Orthorhombic Ru2NbVO8 from first principles

This crystal was derived from RuNbO4 (Cmmm; itself made from RuO2 by substitution) by replacing 50% of the Nb by V in an ordered pattern.

The DFT code relaxed the cell in PBEsol, with the DFT code's soft PAW datasets, plane waves to 420 eV, Gaussian smearing of 0.1 eV. That geometry also served for the hybrid HSE03. A copy was also relaxed with the machine-learned potential SevenNet-0 and r2SCAN.

Computing times, on virtual CPUs of a shared Intel Xeon (Granite Rapids) server
Method | k-points | One run
PBEsol | 7×7×7 | 1.8 min on 4 CPUs
r2SCAN | 7×7×7 | 84 s on 4 CPUs
HSE03 | 4×4×4 | 9.4 min on 2 CPUs
SevenNet-0 | n/a | under 1 s on 1 CPU
One run is the wall time to compute the 12-atom cell from scratch, at fixed geometry with those k-points, plus any analysis of its bands, orbitals and charges, which differs between methods.

The density of states is a broadened average over interpolated bands, and can be 20% or more from the value at the Fermi level itself. The spins were started parallel, and another order may lie lower.

data_Ru2NbVO8
_symmetry_space_group_name_H-M 'Immm'
_symmetry_Int_Tables_number 71
_cell_length_a 5.798
_cell_length_b 6.58
_cell_length_c 6.587
_cell_angle_alpha 90
_cell_angle_beta 90
_cell_angle_gamma 90
loop_
_atom_site_label
_atom_site_fract_x
_atom_site_fract_y
_atom_site_fract_z
O1 0.244 0.1983 0
O2 0 0.5 0.1928
O3 0 0 0.2836
V1 0 0 0
Nb1 0.5 0 0
Ru1 0.2354 0 0.5

Property | Method and value
Formation energy (eV/atom) | PBEsol gives −1.820
Spin moment per atom (μB) | PBEsol gives 0.09, HSE03 gives 0.33, r2SCAN gives 0.33
Volume per atom (Å³) | PBEsol gives 10.47, SevenNet-0 gives 11.22
Bulk modulus (GPa) | SevenNet-0 gives 192
Density of states within 0.4 eV of E_F (states/eV per atom) | PBEsol gives 0.60, r2SCAN gives 0.37

It has no band gap in PBEsol, and the states at the Fermi level are mainly Ru d and O p.

At 0 K, SevenNet-0 finds no imaginary vibration at the zone centre.